Relaxed structures: Mg3Y2Mn

In Mg3Y2Mn, a fraction x of the Mg atoms was replaced by Zn. Every composition used one cell of 12 atoms with 6 of these sites, and the atoms and the lattice relaxed.

Mg3Y2Mn (P4/mmm), spin-polarized, relaxed in PBEsol:
{"group": "P4/mmm", "cell": {"a": 3.437, "c": 11.861}, "sites": [["Mg", "1d", 0.5, 0.5, 0.5], ["Mg", "2h", 0.5, 0.5, 0.1267], ["Mn", "1a", 0, 0, 0], ["Y", "2g", 0, 0, 0.3115]]}

Mg2ZnY2Mn (I4mm), spin-polarized, relaxed in HSE06:
{"group": "I4mm", "cell": {"a": 5.099, "c": 21.68}, "sites": [["Mg", "2a", 0, 0, 0.068], ["Mg", "2a", 0, 0, 0.4295], ["Mg", "2a", 0, 0, 0.571], ["Mg", "2a", 0, 0, 0.7517], ["Mn", "4b", 0, 0.5, 0.4957], ["Y", "4b", 0, 0.5, 0.1673], ["Y", "4b", 0, 0.5, 0.3381], ["Zn", "2a", 0, 0, 0.2526], ["Zn", "2a", 0, 0, 0.9251]]}

Mg3Zn3Y4Mn2 (I4/mmm), spin-polarized, unstable to distortion according to a learned potential, relaxed in r2SCAN:
{"group": "I4/mmm", "cell": {"a": 4.988, "c": 21.196}, "sites": [["Mg", "2a", 0, 0, 0], ["Mg", "4e", 0, 0, 0.3132], ["Mn", "4d", 0, 0.5, 0.25], ["Y", "8g", 0, 0.5, 0.0899], ["Zn", "2b", 0, 0, 0.5], ["Zn", "4e", 0, 0, 0.1797]]}

Mg3Zn3Y4Mn2 (I4/mmm), spin-polarized, unstable to distortion according to a learned potential, relaxed in HSE06:
{"group": "I4/mmm", "cell": {"a": 5.058, "c": 21.231}, "sites": [["Mg", "2a", 0, 0, 0], ["Mg", "4e", 0, 0, 0.3166], ["Mn", "4d", 0, 0.5, 0.25], ["Y", "8g", 0, 0.5, 0.088], ["Zn", "2b", 0, 0, 0.5], ["Zn", "4e", 0, 0, 0.1768]]}

Mg3Zn3Y4Mn2 (I4/mmm), spin-polarized, unstable to distortion according to a learned potential, relaxed in HISS:
{"group": "I4/mmm", "cell": {"a": 5.064, "c": 21.299}, "sites": [["Mg", "2a", 0, 0, 0], ["Mg", "4e", 0, 0, 0.3172], ["Mn", "4d", 0, 0.5, 0.25], ["Y", "8g", 0, 0.5, 0.0876], ["Zn", "2b", 0, 0, 0.5], ["Zn", "4e", 0, 0, 0.1761]]}

MgZn5Y4Mn2 (I4mm), spin-polarized, relaxed in HSE06:
{"group": "I4mm", "cell": {"a": 4.942, "c": 20.898}, "sites": [["Mg", "2a", 0, 0, 0.9324], ["Mn", "4b", 0, 0.5, 0.0044], ["Y", "4b", 0, 0.5, 0.1613], ["Y", "4b", 0, 0.5, 0.3332], ["Zn", "2a", 0, 0, 0.0719], ["Zn", "2a", 0, 0, 0.2478], ["Zn", "2a", 0, 0, 0.4298], ["Zn", "2a", 0, 0, 0.5707], ["Zn", "2a", 0, 0, 0.7495]]}

Zn3Y2Mn (P4/mmm), spin-polarized, relaxed in PBEsol:
{"group": "P4/mmm", "cell": {"a": 3.321, "c": 10.218}, "sites": [["Mn", "1a", 0, 0, 0], ["Y", "2g", 0, 0, 0.316], ["Zn", "1d", 0.5, 0.5, 0.5], ["Zn", "2h", 0.5, 0.5, 0.1255]]}

Zn3Y2Mn (P4/mmm), spin-polarized, relaxed in r2SCAN:
{"group": "P4/mmm", "cell": {"a": 3.375, "c": 10.411}, "sites": [["Mn", "1a", 0, 0, 0], ["Y", "2g", 0, 0, 0.3184], ["Zn", "1d", 0.5, 0.5, 0.5], ["Zn", "2h", 0.5, 0.5, 0.1287]]}

Zn3Y2Mn (P4/mmm), spin-polarized, relaxed in HSE06 (doubtful):
{"group": "P4/mmm", "cell": {"a": 3.464, "c": 10.315}, "sites": [["Mn", "1a", 0, 0, 0], ["Y", "2g", 0, 0, 0.3229], ["Zn", "1d", 0.5, 0.5, 0.5], ["Zn", "2h", 0.5, 0.5, 0.138]]}

Zn3Y2Mn (P4/mmm), spin-polarized, relaxed in HISS (doubtful):
{"group": "P4/mmm", "cell": {"a": 3.465, "c": 10.34}, "sites": [["Mn", "1a", 0, 0, 0], ["Y", "2g", 0, 0, 0.3234], ["Zn", "1d", 0.5, 0.5, 0.5], ["Zn", "2h", 0.5, 0.5, 0.1393]]}
